Ti4Bi3Sb (R3)

Ti4Bi3Sb was modelled from ZrBi (P213) by replacing Zr by Ti, then replacing 25% of the Bi by Sb in an ordered pattern.

Method
We optimised the atoms and lattice with plane-wave r2SCAN in our DFT code, keeping the symmetry. For comparison we relaxed it with the hybrid HSE06 (our DFT code), PBEsol (our DFT code) and the machine-learned potential PET-MAD-S 1.6.

Computing times, on virtual CPUs of a shared AMD EPYC server
Method | k-points | One run
r2SCAN (our DFT code) | 6×6×6 | 74 s on 1 CPU
r2SCAN (VASP) | 6×6×6 | not given
PBEsol (our DFT code) | 6×6×6 | 52 s on 1 CPU
MS2 (VASP) | 6×6×6 | not given
MS-PBEl (VASP) | 6×6×6 | not given
HSE06 (our DFT code) | 5×5×5 | 54 s on 4 CPUs
HSE12s (our DFT code) | 5×5×5 | 59 s on 4 CPUs
PET-MAD-S 1.6 | n/a | under 1 s on 1 CPU
One run is the wall time to compute the 8-atom cell from scratch, at fixed geometry with those k-points, plus any analysis of its bands, orbitals and charges, which differs between methods.

HSE06 tends to make a metal's bands too wide and its moments too large, so a GGA is often nearer to measurement. The density of states is a broadened average over interpolated bands, and can be 20% or more from the value at the Fermi level itself.

Structure
The crystal is trigonal (R3). Its primitive cell in POSCAR format:
Ti4Bi3Sb
1.0
5.5246 -0.0334 -0.0334
-0.0334 5.5246 -0.0334
-0.0334 -0.0334 5.5246
Ti Sb Bi
4 1 3
Direct
0.1155 0.1155 0.1155
0.3875 0.892 0.602
0.602 0.3875 0.892
0.892 0.602 0.3875
0.4102 0.4102 0.4102
0.0922 0.5935 0.907
0.907 0.0922 0.5935
0.5935 0.907 0.0922

Properties
Method | Formation energy (eV/atom) | Volume per atom (Å³) | Bulk modulus (GPa) | Density of states within 0.4 eV of E_F (states/eV per atom)
r2SCAN | −0.256 | 21.08 | n/a | 0.63
HSE06 | −0.273 | 20.65 | n/a | 0.46
PBEsol | −0.301 | 20.48 | n/a | 0.68
PET-MAD-S 1.6 | −0.267 | 21.27 | 89 | n/a

It has no band gap in r2SCAN, and the states at the Fermi level are mainly Ti d. It has none in HSE06 or HSE12s either.

Stability
At 0 K, PET-MAD-S 1.6 finds no imaginary vibration in a supercell of 64 atoms. Its r2SCAN energy of mixing from TiBi and TiSb in the P213 structure is +5 meV/atom.